Crystal record: Zr6Ru2PtSi6 (Immm)

Zr6Ru2PtSi6 was modelled from Zr2PdSi2 (Immm) by replacing Pd by Ru, then replacing 33.3% of the Ru by Pt in an ordered pattern.

Method
We optimised the atoms and lattice with plane-wave r2SCAN in VASP, keeping the symmetry. We then ran vdW-DF2 (VASP) on the result. For comparison we relaxed it with the machine-learned potential PET-OMAD-S.

Computing times, on virtual CPUs of a shared Intel Xeon server
Method | k-points | One run
r2SCAN (VASP) | 6×6×6 | not given
r2SCAN (GPAW) | 6×6×6 | 15 min on 8 CPUs
vdW-DF2 (VASP) | 6×6×6 | not given
PET-OMAD-S | n/a | under 1 s on 1 CPU
One run is the wall time to compute the 15-atom cell from scratch, at fixed geometry with those k-points, plus any analysis of its bands, orbitals and charges, which differs between methods.

vdW-DF2 is the second nonlocal van der Waals functional, made for molecules. The density of states is a broadened average over interpolated bands, and can be 20% or more from the value at the Fermi level itself.

Structure
{"space_group": "Immm (No. 71)", "abc_angstrom": [5.315, 8.273, 11.458], "angles": [90, 90, 90], "sites": [["Si", "8m", 0.2746, 0, 0.3319], ["Si", "4e", 0.2726, 0, 0], ["Zr", "8l", 0, 0.2948, 0.3316], ["Zr", "4g", 0, 0.2914, 0], ["Pt", "2c", 0, 0, 0.5], ["Ru", "4i", 0, 0, 0.1668]]}

Stability
At 0 K, PET-OMAD-S finds no imaginary vibration in a supercell of 30 atoms. Its r2SCAN energy of mixing from Zr2RuSi2 and Zr2PtSi2 in the Immm structure is +5 meV/atom.

Properties
Formation energy (eV/atom): r2SCAN gives −1.002, PET-OMAD-S gives −1.014
Volume per atom (Å³): r2SCAN gives 16.79, PET-OMAD-S gives 16.49
Bulk modulus (GPa): PET-OMAD-S gives 156
Density of states within 0.4 eV of E_F (states/eV per atom): r2SCAN gives 0.56, vdW-DF2 gives 0.62

It has no band gap in r2SCAN, and the states at the Fermi level are mainly Zr d and Ru d.